Relaxed structures: Pd8Cu2In

Films of Pd8Cu2In with (100) faces were cut to different thicknesses. Each has the bulk's composition, and bare surfaces. Indices refer to the conventional cell of the ordered crystal (C2/m). The in-plane lattice was held at the bulk's, and all atoms relaxed.

The (100) surface of Pd8Cu2In (C2/m), 6.6 Å film, relaxed in r2SCAN:
11
Lattice="3.9372 0 0 0 6.2218 0 0 0 19.004" pbc="T T F"
Cu 0 5.173 6.76
Pd 1.969 0.707 7.084
Pd 0 2.59 7.534
Pd 1.969 4.443 8.179
Pd 0 0.149 8.97
In 1.969 2.008 9.502
Pd 0 3.867 10.034
Pd 1.969 5.795 10.825
Pd 0 1.426 11.47
Pd 1.969 3.308 11.92
Cu 0 5.064 12.244

The (100) surface of Pd8Cu2In (C2/m), 6.6 Å film, relaxed in PBEsol:
11
Lattice="3.9013 0 0 0 6.1606 0 0 0 19.004" pbc="T T F"
Cu 0 5.117 6.748
Pd 1.951 0.704 7.095
Pd 0 2.568 7.554
Pd 1.951 4.408 8.196
Pd 0 0.139 8.956
In 1.951 1.988 9.502
Pd 0 3.838 10.048
Pd 1.951 5.728 10.808
Pd 0 1.408 11.45
Pd 1.951 3.272 11.909
Cu 0 5.019 12.256

The (100) surface of Pd8Cu2In (C2/m), 19.8 Å film, relaxed in r2SCAN:
33
Lattice="3.9372 0 0 0 6.2218 0 0 0 32.2008" pbc="T T F"
Cu 0 5.113 6.733
Pd 1.969 0.66 7.017
Pd 0 2.569 7.531
Pd 1.969 4.427 8.214
Pd 0 0.105 8.917
In 1.969 1.956 9.43
Pd 0 3.861 10.098
Pd 1.969 5.718 10.82
Pd 0 1.324 11.398
Pd 1.969 3.237 11.89
Cu 0 5.147 12.487
Cu 1.969 0.846 13.107
Pd 0 2.75 13.672
Pd 1.969 4.672 14.192
Pd 0 0.28 14.805
Pd 1.969 2.124 15.471
In 0 4.016 16.1
Pd 1.969 5.908 16.73
Pd 0 1.53 17.396
Pd 1.969 3.36 18.009
Pd 0 5.281 18.529
Cu 1.969 0.964 19.094
Cu 0 2.885 19.714
Pd 1.969 4.794 20.311
Pd 0 0.486 20.803
Pd 1.969 2.313 21.381
Pd 0 4.171 22.103
In 1.969 6.075 22.771
Pd 0 1.705 23.284
Pd 1.969 3.604 23.987
Pd 0 5.463 24.67
Pd 1.969 1.15 25.183
Cu 0 2.919 25.468

The (100) surface of Pd8Cu2In (C2/m), 19.8 Å film, relaxed in PBEsol:
33
Lattice="3.9013 0 0 0 6.1606 0 0 0 32.2008" pbc="T T F"
Cu 0 5.097 6.744
Pd 1.951 0.69 7.058
Pd 0 2.576 7.564
Pd 1.951 4.419 8.239
Pd 0 0.126 8.932
In 1.951 1.971 9.458
Pd 0 3.856 10.119
Pd 1.951 5.683 10.824
Pd 0 1.335 11.403
Pd 1.951 3.232 11.909
Cu 0 5.113 12.501
Cu 1.951 0.849 13.113
Pd 0 2.726 13.676
Pd 1.951 4.63 14.204
Pd 0 0.283 14.815
Pd 1.951 2.099 15.471
In 0 3.976 16.1
Pd 1.951 5.853 16.73
Pd 0 1.509 17.386
Pd 1.951 3.323 17.997
Pd 0 5.227 18.525
Cu 1.951 0.943 19.088
Cu 0 2.839 19.7
Pd 1.951 4.721 20.292
Pd 0 0.457 20.798
Pd 1.951 2.27 21.377
Pd 0 4.097 22.082
In 1.951 5.982 22.743
Pd 0 1.666 23.269
Pd 1.951 3.534 23.962
Pd 0 5.377 24.637
Pd 1.951 1.102 25.143
Cu 0 2.856 25.456
